Relaxed structures: SrSnO3

In SrSnO3, one O atom in 18 (site 2 of 3) was replaced by H or P. All runs used one cell of 30 atoms, in which the atoms and the lattice relaxed.

P substituting for O (site 2 of 3) in SrSnO3 (P21/m), 1 in 18, spin-polarized, relaxed in HSE06:
30
Lattice="-6.3064 -4.2817 0.1104 4.3138 0.0134 6.3457 -6.3007 8.5543 0.1318" pbc="T T T"
O -5.314 -3.572 0.898
O -5.269 1.251 0.929
O -5.339 5.363 0.987
Sr -6.874 -0.868 1.629
Sr -6.771 3.188 1.735
Sr -6.776 7.4 1.714
P -3.643 -1.079 1.783
Sn -3.685 1.405 2.067
O -1.759 1.445 2.233
Sn -10.114 5.007 2.245
Sn -3.848 5.359 2.214
O -8.223 1.104 2.297
O -8.172 5.086 2.418
O -4.111 3.334 2.554
O -4.126 7.353 2.643
O -4.187 1.145 4.04
O -4.351 -3.264 4.081
O -0.057 3.321 4.228
O -4.343 5.322 4.226
Sn -4.431 -1.034 4.276
O -0.221 -1.087 4.354
O -6.449 3.14 4.512
Sn -4.534 3.213 4.581
Sn -4.608 7.44 4.644
Sr -1.422 1.188 4.828
Sr -1.575 -3.277 4.922
Sr -1.497 5.349 4.94
O -3.035 -1.061 5.605
O -2.957 3.218 5.679
O -3.007 7.455 5.69

P substituting for O (site 2 of 3) in SrSnO3 (P21/m), 1 in 18, spin-polarized, relaxed in PBEsol:
30
Lattice="-6.2647 -4.2879 0.0329 4.3611 0.015 6.287 -6.2408 8.54 0.045" pbc="T T T"
O -5.273 -3.575 0.81
O -5.218 1.234 0.836
O -5.277 5.351 0.893
Sr -6.783 -0.884 1.527
P -3.611 -1.094 1.554
Sr -6.656 3.185 1.65
Sr -6.687 7.396 1.643
Sn -3.587 1.369 1.943
Sn -9.993 4.998 2.068
Sn -3.759 5.358 2.104
O -8.08 1.11 2.169
O -1.647 1.369 2.156
O -8.039 5.115 2.28
O -3.995 3.316 2.427
O -4.055 7.35 2.55
O -4.093 1.124 3.933
O 1.966 1.033 3.97
Sn -4.365 -1.043 4.13
O -0.051 3.324 4.112
O -4.253 5.306 4.137
O -0.219 -1.091 4.287
O -6.381 3.129 4.316
Sn -4.456 3.197 4.47
Sn -4.541 7.424 4.58
Sr -1.38 1.179 4.713
Sr -1.551 -3.271 4.819
Sr -1.459 5.346 4.815
O -2.959 -1.065 5.471
O -2.86 3.198 5.566
O -2.88 7.449 5.558

P substituting for O (site 2 of 3) in SrSnO3 (P21/m), 1 in 18, spin-polarized, relaxed in r2SCAN:
30
Lattice="-6.2953 -4.2823 0.0442 4.3764 0.0074 6.3242 -6.2905 8.5568 0.0542" pbc="T T T"
O -5.287 -3.569 0.84
O -5.25 1.266 0.852
O -5.303 5.362 0.914
Sr -6.829 -0.877 1.547
P -3.626 -1.087 1.628
Sr -6.715 3.195 1.664
Sr -6.743 7.407 1.654
Sn -3.636 1.388 1.967
Sn -10.056 5.012 2.1
Sn -3.798 5.365 2.134
O -8.154 1.115 2.202
O -1.701 1.382 2.173
O -8.109 5.117 2.314
O -4.02 3.329 2.467
O -4.074 7.36 2.571
O 1.975 1.027 3.978
O -4.15 1.132 3.952
O -0.044 3.317 4.149
Sn -4.397 -1.039 4.178
O -4.31 5.318 4.157
O -0.198 -1.091 4.31
O -6.413 3.14 4.361
Sn -4.493 3.205 4.497
Sn -4.571 7.439 4.587
Sr -1.396 1.177 4.752
Sr -1.54 -3.277 4.857
Sr -1.472 5.349 4.854
O -2.987 -1.053 5.507
O -2.907 3.207 5.597
O -2.932 7.457 5.59

P substituting for O (site 2 of 3) in SrSnO3 (P21/m), 1 in 18, spin-polarized, relaxed in r2SCAN+D3(BJ)-ATM:
30
Lattice="-6.2686 -4.2738 -0.0059 4.411 0.0032 6.2967 -6.2657 8.5428 -0.0031" pbc="T T T"
O -5.228 -3.574 0.781
O -5.207 1.275 0.786
O -5.25 5.353 0.853
P -3.595 -1.091 1.528
Sr -6.781 -0.875 1.478
Sr -6.658 3.193 1.6
Sr -6.69 7.397 1.593
Sn -3.59 1.378 1.894
Sn -9.982 5.004 1.991
O -8.083 1.121 2.117
O -1.656 1.348 2.117
Sn -3.75 5.359 2.075
O -8.04 5.128 2.223
O -3.945 3.321 2.402
O -4.02 7.348 2.519
O -4.114 1.122 3.876
O 1.978 1.031 3.969
Sn -4.361 -1.039 4.101
O -0.033 3.31 4.091
O -4.28 5.306 4.095
O -6.368 3.13 4.25
O -0.179 -1.089 4.277
Sn -4.453 3.195 4.424
Sn -4.534 7.423 4.534
Sr -1.367 1.171 4.686
Sr -1.507 -3.273 4.8
Sr -1.446 5.338 4.788
O -2.956 -1.051 5.432
O -2.875 3.195 5.529
O -2.881 7.444 5.511
